Relaxed structures: V2MnFe

In V2MnFe, every V atom was replaced by Ti, Nb, Mo or Ta. Each began in the structure of V2MnFe, and the atoms and the lattice relaxed within its symmetry.

Nb2MnFe (P4/mmm), spin-polarized, relaxed in PBEsol (VASP):
{"group": "P4/mmm", "cell": {"a": 3.031, "c": 6.029}, "sites": [["Fe", "1d", 0.5, 0.5, 0.5], ["Mn", "1c", 0.5, 0.5, 0], ["Nb", "2g", 0, 0, 0.2492]]}

Ta2MnFe (P4/mmm), spin-polarized, relaxed in PBEsol (VASP):
{"group": "P4/mmm", "cell": {"a": 3.031, "c": 6.023}, "sites": [["Fe", "1d", 0.5, 0.5, 0.5], ["Mn", "1c", 0.5, 0.5, 0], ["Ta", "2g", 0, 0, 0.2494]]}

Nb2MnFe (P4/mmm), held on the lattice of V2MnFe, spin-polarized, relaxed in PBEsol (VASP):
{"group": "P4/mmm", "cell": {"a": 2.839, "c": 5.649}, "sites": [["Fe", "1d", 0.5, 0.5, 0.5], ["Mn", "1c", 0.5, 0.5, 0], ["Nb", "2g", 0, 0, 0.2494]]}
